Relaxed structures: ScTaO4

A uniaxial stress strained ScTaO4 along [100]. Positive strain is tensile. Indices refer to the conventional cell of the ordered crystal (P-1). The atoms and the rest of the lattice relaxed, so that the only stress is the imposed one.

ScTaO4 (P-1), +0.5% uniaxial strain along [100], relaxed in PBEsol (VASP):
{"group": "P-1", "cell": {"a": 5.0, "b": 5.105, "c": 5.18, "alpha": 90.2, "beta": 100.07, "gamma": 91.06}, "sites": [["O", "2i", 0.0569, 0.841, 0.8447], ["O", "2i", 0.0823, 0.6706, 0.3358], ["O", "2i", 0.4336, 0.2278, 0.4769], ["O", "2i", 0.4557, 0.2449, 0.9764], ["Sc", "2i", 0.2786, 0.5411, 0.7087], ["Ta", "2i", 0.2781, 0.9497, 0.2094]]}

ScTaO4 (P-1), +1% uniaxial strain along [100], relaxed in PBEsol (VASP):
{"group": "P-1", "cell": {"a": 5.025, "b": 5.096, "c": 5.18, "alpha": 90.23, "beta": 100.26, "gamma": 91.11}, "sites": [["O", "2i", 0.0557, 0.8396, 0.8456], ["O", "2i", 0.0817, 0.6722, 0.337], ["O", "2i", 0.4342, 0.2284, 0.4767], ["O", "2i", 0.4569, 0.2446, 0.9761], ["Sc", "2i", 0.2783, 0.5409, 0.7085], ["Ta", "2i", 0.2777, 0.9496, 0.2091]]}

ScTaO4 (P-1), +1.5% uniaxial strain along [100], relaxed in PBEsol (VASP):
{"group": "P-1", "cell": {"a": 5.05, "b": 5.087, "c": 5.181, "alpha": 90.27, "beta": 100.46, "gamma": 91.15}, "sites": [["O", "2i", 0.0545, 0.8379, 0.8466], ["O", "2i", 0.081, 0.6739, 0.3384], ["O", "2i", 0.4347, 0.229, 0.4763], ["O", "2i", 0.4582, 0.2444, 0.9757], ["Sc", "2i", 0.2781, 0.5406, 0.7084], ["Ta", "2i", 0.2774, 0.9495, 0.2089]]}

ScTaO4 (P-1), +1.5% uniaxial strain along [100], other dimensions held, relaxed in PBEsol (VASP):
{"group": "P-1", "cell": {"a": 5.05, "b": 5.113, "c": 5.185, "alpha": 90.17, "beta": 100.03, "gamma": 91.02}, "sites": [["O", "2i", 0.0551, 0.8388, 0.847], ["O", "2i", 0.0817, 0.674, 0.3387], ["O", "2i", 0.4352, 0.2283, 0.4752], ["O", "2i", 0.4587, 0.2445, 0.9751], ["Sc", "2i", 0.2776, 0.5409, 0.7088], ["Ta", "2i", 0.2772, 0.9499, 0.2095]]}
